LaSc2AlN4 (P2/m)

LaSc2AlN4 was built from YSc3N4 (Cmmm; itself made from ScN by substitution) by replacing 33.3% of the Sc by Al in an ordered pattern, then replacing Y by La.

Method
PBE: plane-wave DFT (VASP), gave the structure
r2SCAN0: hybrid DFT (VASP), at the PBE geometry
PET-OMAD-S: machine-learned potential, relaxed for itself

Computing times, on virtual CPUs of a shared server
Method | k-points | One run
PBE (VASP) | 5×9×5 | 2.4 min on 1 CPU
r2SCAN (VASP) | 5×9×5 | 5.1 min on 1 CPU
r2SCAN0 (VASP) | 3×5×3 | 8.2 min on 4 CPUs
PET-OMAD-S | n/a | under 1 s on 1 CPU
One run is the wall time to compute the 8-atom cell from scratch, at fixed geometry with those k-points, plus any analysis of its bands, orbitals and charges, which differs between methods.

A machine-learned potential finds that this structure, once disturbed, distorts and gains at least 104 meV per atom.

Structure
The crystal is monoclinic, P2/m (No. 10), with a = 5.785 Å, b = 3.224 Å, c = 5.975 Å, β = 112.1°. Its sites are N 2m (0.247, 0, 0.302), 2n (0.708, 1/2, 0.226); Al 1d (1/2, 0, 0); Sc 1h (1/2, 1/2, 1/2), 1c (0, 0, 1/2); La 1b (0, 1/2, 0). La has 6 N at 2.44 to 2.53 Å; Sc has 6 N at 2.17 to 2.46 Å; Al has 4 N at 2.16 Å.

Properties
Property | Method and value
Band gap (eV) | PBE gives 0.37, r2SCAN0 gives 2.28
Formation energy (eV/atom) | PBE gives −1.252, PET-OMAD-S gives −1.345
Volume per atom (Å³) | PBE gives 12.91, PET-OMAD-S gives 12.47
Bulk modulus (GPa) | PBE gives 159, PET-OMAD-S gives 158
Harmonic-mean electron mass (m_e) | PBE gives 0.274
Harmonic-mean hole mass (m_e) | PBE gives 0.41

In PBE the gap is direct; the valence edge is mainly N p; the conduction edge is mainly Sc d and La d.

Stability
At 0 K, PBE finds it unstable, with imaginary vibration at the zone centre (down to 165i cm⁻¹).